Relaxed structures: PtAg3Zn4

The outermost plane of Ag on both faces of a (110) film of PtAg3Zn4 was replaced by Cu, In or Au. The film has 32 atoms in its cell. They relaxed, at the in-plane lattice that an earlier step gave it.

A (110) film of PtAg3Zn4, about 8 Å thick, relaxed in PBEsol:
32
Lattice="14.2372 0 0 0 4.0865 0 0 0 19.1288" pbc="T T F"
Zn 1.541 0 6.361
Zn 12.696 0 6.361
Ag 3.414 2.043 6.523
Ag 10.823 2.043 6.523
Zn 5.277 0 6.604
Zn 8.96 0 6.604
Pt 0 2.043 6.575
Ag 7.119 2.043 6.583
Zn 1.637 2.043 8.519
Zn 5.249 2.043 8.527
Zn 8.988 2.043 8.527
Zn 12.6 2.043 8.519
Pt 0 0 8.587
Ag 3.408 0 8.556
Ag 7.119 0 8.604
Ag 10.829 0 8.556
Pt 0 2.043 10.542
Ag 7.119 2.043 10.525
Zn 1.637 0 10.61
Zn 5.249 0 10.602
Zn 8.988 0 10.602
Zn 12.6 0 10.61
Ag 3.408 2.043 10.573
Ag 10.829 2.043 10.573
Ag 7.119 0 12.546
Zn 5.277 2.043 12.525
Zn 8.96 2.043 12.525
Pt 0 0 12.554
Ag 3.414 0 12.606
Ag 10.823 0 12.606
Zn 1.541 2.043 12.768
Zn 12.696 2.043 12.768

A (110) film of PtAg3Zn4, about 8 Å thick, with Cu for the outermost Ag, relaxed in PBEsol:
32
Lattice="14.2372 0 0 0 4.0865 0 0 0 19.408" pbc="T T F"
Zn 1.629 0 6.61
Zn 12.609 0 6.61
Pt 0 2.043 6.748
Zn 5.309 0 6.772
Zn 8.928 0 6.772
Cu 3.485 2.043 6.907
Cu 7.119 2.043 6.943
Cu 10.752 2.043 6.907
Zn 1.674 2.043 8.65
Zn 5.276 2.043 8.629
Zn 8.962 2.043 8.629
Zn 12.563 2.043 8.65
Pt 0 0 8.748
Ag 3.446 0 8.691
Ag 7.119 0 8.745
Ag 10.791 0 8.691
Pt 0 2.043 10.66
Ag 3.446 2.043 10.717
Ag 7.119 2.043 10.663
Ag 10.791 2.043 10.717
Zn 1.674 0 10.758
Zn 5.276 0 10.779
Zn 8.962 0 10.779
Zn 12.563 0 10.758
Cu 3.485 0 12.501
Cu 7.119 0 12.465
Cu 10.752 0 12.501
Zn 5.309 2.043 12.636
Zn 8.928 2.043 12.636
Pt 0 0 12.66
Zn 1.629 2.043 12.798
Zn 12.609 2.043 12.798

A (110) film of PtAg3Zn4, about 8 Å thick, with In for the outermost Ag, relaxed in PBEsol:
32
Lattice="14.2372 0 0 0 4.0865 0 0 0 19.408" pbc="T T F"
In 7.119 2.043 6.057
In 3.392 2.043 6.15
In 10.845 2.043 6.15
Zn 1.491 0 6.537
Zn 12.746 0 6.537
Zn 5.28 0 6.639
Zn 8.958 0 6.639
Pt 0 2.043 6.798
Pt 0 0 8.745
Ag 3.507 0 8.653
Ag 7.119 0 8.653
Ag 10.73 0 8.653
Zn 1.718 2.043 8.704
Zn 5.323 2.043 8.661
Zn 8.914 2.043 8.661
Zn 12.519 2.043 8.704
Zn 1.718 0 10.704
Zn 5.323 0 10.747
Zn 8.914 0 10.747
Zn 12.519 0 10.704
Pt 0 2.043 10.663
Ag 3.507 2.043 10.755
Ag 7.119 2.043 10.755
Ag 10.73 2.043 10.755
Pt 0 0 12.61
Zn 5.28 2.043 12.769
Zn 8.958 2.043 12.769
Zn 1.491 2.043 12.871
Zn 12.746 2.043 12.871
In 3.392 0 13.258
In 10.845 0 13.258
In 7.119 0 13.351

A (110) film of PtAg3Zn4, about 8 Å thick, with Au for the outermost Ag, relaxed in PBEsol:
32
Lattice="14.2372 0 0 0 4.0865 0 0 0 19.408" pbc="T T F"
Zn 1.592 0 6.474
Zn 12.645 0 6.474
Zn 5.274 0 6.622
Zn 8.963 0 6.622
Pt 0 2.043 6.728
Au 3.393 2.043 6.705
Au 7.119 2.043 6.735
Au 10.844 2.043 6.705
Zn 5.273 2.043 8.624
Zn 8.964 2.043 8.624
Pt 0 0 8.702
Ag 3.469 0 8.721
Ag 7.119 0 8.748
Ag 10.768 0 8.721
Zn 1.637 2.043 8.678
Zn 12.601 2.043 8.678
Zn 1.637 0 10.73
Zn 12.601 0 10.73
Pt 0 2.043 10.706
Ag 3.469 2.043 10.687
Ag 7.119 2.043 10.66
Ag 10.768 2.043 10.687
Zn 5.273 0 10.784
Zn 8.964 0 10.784
Pt 0 0 12.68
Au 3.393 0 12.703
Au 7.119 0 12.673
Au 10.844 0 12.703
Zn 5.274 2.043 12.786
Zn 8.963 2.043 12.786
Zn 1.592 2.043 12.934
Zn 12.645 2.043 12.934
